Relaxed structures: La2Cu6P3

One point defect at a time was put into La2Cu6P3: Cu vacancy (10-fold site); P-on-Cu antisite (7-fold site); La interstitial. The perfect cell has 33 atoms. Its lattice was held, and the atoms relaxed.

La2Cu6P3 (P31m), relaxed in r2SCAN:
{"group": "P31m", "cell": {"a": 7.223, "c": 3.997}, "sites": [["Cu", "3c", 0, 0.1938, 0], ["Cu", "3c", 0, 0.7205, 0.4997], ["La", "2b", "1/3", "2/3", 0.0003], ["P", "3c", 0, 0.3616, 0.5001]]}

La2Cu6P3 (P31m), relaxed in PBEsol:
{"group": "P31m", "cell": {"a": 7.138, "c": 3.957}, "sites": [["Cu", "3c", 0, 0.1951, 0], ["Cu", "3c", 0, 0.7138, 0.4997], ["La", "2b", "1/3", "2/3", 0.0003], ["P", "3c", 0, 0.3632, 0.5001]]}

A neutral Cu vacancy (10-fold site) in La2Cu6P3 (P31m), 33-atom cell, relaxed in r2SCAN:
32
Lattice="7.2226 0 3.9971 -3.6113 6.255 3.9971 -3.6113 -6.255 3.9971" pbc="T T T"
Cu -1.088 -1.751 2.013
Cu 2.061 0.066 2.013
Cu -0.984 1.704 2.001
Cu -2.897 -4.985 4.043
Cu 0.661 -1.145 3.972
Cu -1.453 0.003 3.959
Cu 5.766 0.016 4.043
Cu 0.724 1.26 3.959
La -3.557 2.127 4.027
La -0.064 4.144 4.027
Cu -2.951 5.111 4.017
Cu -1.13 -1.792 5.889
Cu 2.117 0.082 5.889
P -2.285 -3.927 5.982
P 1.169 -2.025 6.008
P -2.655 -0.025 6
P 4.544 0.016 5.982
Cu -0.82 1.421 5.996
P 1.349 2.287 6
P -2.375 4.113 6.002
Cu -5.208 0.026 6.084
Cu 2.582 4.523 6.084
La 0.055 -4.006 7.957
La 3.442 -2.05 7.957
Cu -1.35 -0.109 7.973
Cu 0.77 1.115 7.973
La -3.514 2.102 8.01
La -0.064 4.094 8.01
P 1.265 -2.191 10.008
P -2.66 -0.04 10.003
Cu -0.74 1.282 9.979
P 1.364 2.284 10.003

A neutral Cu vacancy (10-fold site) in La2Cu6P3 (P31m), 33-atom cell, relaxed in PBEsol:
32
Lattice="7.138 0 3.9575 -3.569 6.1817 3.9575 -3.569 -6.1817 3.9575" pbc="T T T"
Cu -1.044 -1.775 1.996
Cu 2.059 0.017 1.996
Cu -1.021 1.769 1.981
Cu 0.692 -1.198 3.928
Cu -1.404 -0.01 3.94
Cu 0.711 1.211 3.94
Cu -2.891 -4.939 3.968
Cu 5.723 0.034 3.968
La -3.542 2.065 3.971
La -0.017 4.1 3.971
Cu -2.887 5.001 3.998
Cu -1.053 -1.8 5.839
Cu 2.085 0.012 5.839
Cu 2.575 -4.46 5.912
P -2.274 -3.913 5.923
P 1.261 -2.185 5.924
P -2.57 -0.024 5.946
P 4.525 0.013 5.923
P 1.306 2.214 5.946
P -2.27 3.931 5.94
Cu -5.111 0.003 6.013
Cu -0.983 1.703 5.961
Cu 2.553 4.428 6.013
La 0.024 -3.991 7.902
La 3.445 -2.016 7.902
Cu -1.338 -0.072 7.917
Cu 0.732 1.123 7.917
La -3.533 2.047 7.916
La -0.006 4.083 7.916
P 1.272 -2.203 9.908
P -2.586 -0.014 9.894
P 1.305 2.233 9.894

A neutral P-on-Cu antisite (7-fold site) in La2Cu6P3 (P31m), 33-atom cell, relaxed in r2SCAN:
33
Lattice="7.2226 0 3.9971 -3.6113 6.255 3.9971 -3.6113 -6.255 3.9971" pbc="T T T"
Cu -1.085 -1.883 2.048
Cu 2.173 -0.002 2.048
P -0.814 1.409 2.025
Cu -1.398 -0.03 3.898
Cu 0.725 1.195 3.898
Cu 0.711 -1.232 3.982
Cu -2.913 5.046 4.048
Cu -2.891 -5.051 4.115
La -3.647 -2.121 4.061
Cu 5.82 -0.022 4.115
La 3.66 2.098 4.061
Cu -0.994 -1.7 5.94
Cu 1.969 0.011 5.94
Cu 2.597 -4.498 5.98
P -2.061 -3.876 6.017
P 1.313 -2.274 6.007
P 4.387 -0.153 6.017
P -2.61 0.026 5.957
Cu -5.132 0.098 5.99
Cu -1.026 1.777 5.993
P 1.283 2.273 5.957
P -2.306 3.995 5.974
Cu 2.481 4.494 5.99
La -3.637 -2.089 7.938
Cu 0.673 -1.166 7.939
La 3.628 2.105 7.938
Cu -1.427 0.027 7.988
Cu 0.691 1.249 7.988
La -3.585 2.107 7.985
La -0.033 4.158 7.985
P 1.155 -2.001 9.988
P -2.61 0.016 10.023
P 1.292 2.268 10.023

A neutral P-on-Cu antisite (7-fold site) in La2Cu6P3 (P31m), 33-atom cell, relaxed in PBEsol:
33
Lattice="7.138 0 3.9575 -3.569 6.1817 3.9575 -3.569 -6.1817 3.9575" pbc="T T T"
Cu -1.07 -1.847 2.011
Cu 2.135 0.003 2.011
P -0.843 1.46 2.003
Cu 0.703 -1.218 3.946
Cu -1.394 -0.015 3.872
Cu 0.71 1.2 3.872
La -3.596 -2.094 4.015
La 3.612 2.067 4.015
Cu -2.876 4.981 3.998
Cu -2.856 -4.981 4.054
Cu 5.741 -0.017 4.054
Cu 2.547 -4.412 5.928
P 1.307 -2.265 5.942
Cu -0.986 -1.698 5.899
P -2.588 0.022 5.904
Cu 1.963 0.005 5.899
Cu -5.05 0.077 5.93
Cu -1.028 1.781 5.931
P 1.275 2.253 5.904
P -2.274 3.939 5.921
Cu 2.458 4.412 5.93
P -2.048 -3.831 5.953
P 4.342 -0.142 5.953
La -3.586 -2.062 7.871
Cu 0.678 -1.175 7.871
Cu -1.412 0.019 7.913
Cu 0.69 1.232 7.913
La -3.546 2.077 7.902
La 3.578 2.074 7.871
La -0.026 4.11 7.902
P 1.178 -2.04 9.892
P -2.589 0.015 9.919
P 1.282 2.25 9.919

A neutral La interstitial in La2Cu6P3 (P31m), 33-atom cell, relaxed in r2SCAN:
34
Lattice="7.2226 0 3.9971 -3.6113 6.255 3.9971 -3.6113 -6.255 3.9971" pbc="T T T"
Cu 2.039 0.002 1.934
Cu -1.018 1.767 1.934
La -1.089 -1.886 3.755
Cu 5.856 0.165 3.928
Cu -2.785 5.154 3.928
Cu -2.856 -4.947 3.993
Cu 1.316 -0.96 4.027
Cu -1.49 0.66 4.027
Cu 0.736 1.275 4.012
La 3.572 1.979 4.05
La -0.072 4.083 4.05
Cu 2.595 -4.542 5.98
P -2.311 -4.002 5.973
P 1.183 -2.298 5.967
P -2.582 -0.124 5.967
Cu -5.231 -0.024 5.98
P 4.582 -0.035 6.007
P 1.291 2.236 6.033
P -2.321 3.95 6.007
Cu 2.014 -0.017 6.129
Cu -1.022 1.736 6.129
Cu 2.548 4.413 6.119
Cu -1.172 -2.031 6.548
La 3.234 -2.125 8.02
Cu 0.652 1.13 8.013
La -3.457 1.738 8.02
La 3.508 2.058 8.006
La 0.028 4.067 8.006
Cu 0.601 -1.295 8.08
Cu -1.422 -0.127 8.08
Cu 2.543 4.404 9.086
P 1.251 -2.353 10.04
P -2.664 -0.093 10.04
P 1.303 2.257 9.987

A neutral La interstitial in La2Cu6P3 (P31m), 33-atom cell, relaxed in PBEsol:
34
Lattice="7.138 0 3.9575 -3.569 6.1817 3.9575 -3.569 -6.1817 3.9575" pbc="T T T"
Cu 2.051 -0.001 1.909
Cu -1.027 1.775 1.909
La -1.09 -1.888 3.765
Cu -2.825 -4.892 3.944
Cu 5.778 0.137 3.893
Cu -2.77 5.072 3.893
Cu 1.287 -0.955 3.984
Cu -1.47 0.637 3.984
Cu 0.736 1.275 3.971
La 3.538 1.956 4.004
La -0.075 4.042 4.004
Cu 2.531 -4.441 5.924
P -2.285 -3.957 5.912
P 1.18 -2.288 5.908
P -2.571 -0.122 5.908
Cu -5.112 -0.028 5.924
P 4.529 -0.045 5.944
P -2.304 3.9 5.944
P 1.28 2.217 5.971
Cu 2.502 4.334 6.034
Cu 2.044 -0.016 6.06
Cu -1.036 1.763 6.06
Cu -1.16 -2.008 6.498
La 3.211 -2.1 7.932
Cu 0.652 1.129 7.929
La -3.424 1.731 7.932
La 3.473 2.028 7.92
La 0.019 4.022 7.92
Cu 0.61 -1.276 7.999
Cu -1.41 -0.11 7.999
Cu 2.492 4.317 9.05
P 1.24 -2.331 9.94
P -2.639 -0.092 9.94
P 1.291 2.235 9.881
